Relaxed structures: PbWO4

In PbWO4, a fraction x of the W atoms was replaced by Mo. Every composition used one cell of 12 atoms with 2 of these sites, and the atoms and the lattice relaxed.

Pb2MoWO8 (I-4), relaxed in PBE:
{"group": "I-4", "cell": {"a": 5.524, "c": 12.292}, "sites": [["Mo", "2a", 0, 0, 0], ["O", "8g", 0.136, 0.7352, 0.3307], ["O", "8g", 0.1363, 0.2326, 0.9197], ["Pb", "2b", 0, 0, 0.5], ["Pb", "2d", 0, 0.5, 0.75], ["W", "2c", 0, 0.5, 0.25]]}

PbMoO4 (I41/a), relaxed in PBE:
{"group": "I4_1/a", "origin": 2, "cell": {"a": 5.509, "c": 12.314}, "sites": [["Mo", "4b", 0, 0.25, 0.625], ["O", "16f", 0.1346, 0.4847, 0.705], ["Pb", "4a", 0, 0.25, 0.125]]}
